Cubic LiTiFePt from first principles

The starting structure is that of LiTaIr2 (Fm-3m), with Ta replaced by Ti and Ir replaced by equal parts of Fe and Pt in one ordered arrangement.

How was it computed?
PBEsol: plane-wave DFT (GPAW), gave the structure
PET-OMat-S: machine-learned potential, relaxed for itself
LDA: plane-wave DFT (VASP), at the PBEsol geometry

Computing times, on virtual CPUs of a shared Intel Xeon server
Method | k-points | One run
PBEsol (GPAW) | 10×10×10 | 80 s on 2 CPUs
LDA (VASP) | 10×10×10 | not given
r2SCAN+rVV10 (VASP) | 10×10×10 | not given
PET-OMat-S | n/a | under 1 s on 1 CPU
One run is the wall time to compute the 4-atom cell from scratch, at fixed geometry with those k-points, plus any analysis of its bands, orbitals and charges, which differs between methods.

The Fermi velocity is from interpolated bands, which at times puts it 10 to 20% too low. The density of states is a broadened average over interpolated bands, and can be 20% or more from the value at the Fermi level itself. Bulk LiTiFePt was computed with parallel spins. At its relaxed geometry under PBEsol, the lower of two antiparallel starts ends within 15 meV per magnetic atom, so the true order is left open.

What does the calculation predict?
Property | Method and value
Formation energy (eV/atom) | PBEsol gives −0.334, PET-OMat-S gives −0.385
Spin moment per atom (μB) | PBEsol gives 0.16, LDA gives 0.02
Volume per atom (Å³) | PBEsol gives 12.88, PET-OMat-S gives 13.32
Bulk modulus (GPa) | PBEsol gives 145, PET-OMat-S gives 100
Density of states at E_F (states/eV per atom) | PBEsol gives 1.05, LDA gives 0.99
Shear modulus (GPa) | PBEsol gives 54, PET-OMat-S gives 41
Debye temperature from elasticity (K) | PBEsol gives 334, PET-OMat-S gives 291
Highest phonon at Γ (cm⁻¹) | PBEsol gives 483, PET-OMat-S gives 453
Mean Fermi velocity (10⁵ m/s) | PBEsol gives 2.4, LDA gives 2.9

It has no band gap in PBEsol, and the states at the Fermi level are mainly Fe d.

What is known of its stability?
At 0 K, PBEsol finds no imaginary vibration at the zone centre.

Where are the atoms?
The crystal is cubic (F-43m). Its primitive cell in POSCAR format:
LiTiFePt
1.0
0 2.9534 2.9534
2.9534 0 2.9534
2.9534 2.9534 0
Li Ti Fe Pt
1 1 1 1
Direct
0.5 0.5 0.5
0 0 0
0.25 0.25 0.25
0.75 0.75 0.75